Relaxed structures: BaPbHf2O6

One point defect at a time was put into BaPbHf2O6: Hf vacancy; Ba interstitial. The perfect cell has 30 atoms. Its lattice was held, and the atoms relaxed.

BaPbHf2O6 (Pmm2), relaxed in PBE (Quantum ESPRESSO):
{"group": "Pmm2", "cell": {"a": 4.197, "b": 8.384, "c": 4.209}, "sites": [["Ba", "1d", 0.5, 0.5, 0.4219], ["Hf", "2g", 0, 0.2496, 0.921], ["O", "1a", 0, 0, 0.974], ["O", "1b", 0, 0.5, 0.935], ["O", "2g", 0, 0.2571, 0.4357], ["O", "2h", 0.5, 0.2454, 0.9535], ["Pb", "1c", 0.5, 0, 0.3286]]}

A neutral Ba interstitial in BaPbHf2O6 (Pmm2), 30-atom cell, relaxed in PBE (Quantum ESPRESSO):
31
Lattice="4.1966 0 4.2086 0 8.3839 0 -8.3932 0 4.2086" pbc="T T T"
Pb -0.344 0 1.796
O -0.268 2.452 1.782
Ba -2.377 4.192 1.811
O -0.268 5.932 1.782
Pb -3.162 0 1.925
O -2.369 2.08 3.879
O 1.837 2.13 3.88
O -6.555 2.246 3.893
Hf -4.475 2.151 3.909
Hf -0.26 2.165 3.925
O -4.389 4.192 3.937
O -6.555 6.138 3.893
Hf -4.475 6.233 3.909
Hf -0.26 6.219 3.925
O -2.369 6.304 3.879
O 1.837 6.254 3.88
O -0.29 4.192 4.012
O -4.628 0 4.054
O -0.329 0 4.24
Ba -2.381 0 5.98
O -4.405 2.179 5.993
O -0.322 2.232 6.012
Ba -6.546 4.192 6.003
Ba -2.361 4.192 5.994
O -4.405 6.205 5.993
O -0.322 6.152 6.012
Pb -5.874 0 6.095
O -4.231 0 7.902
O -4.503 4.192 7.946
Hf -4.441 2.186 8.083
Hf -4.441 6.198 8.083
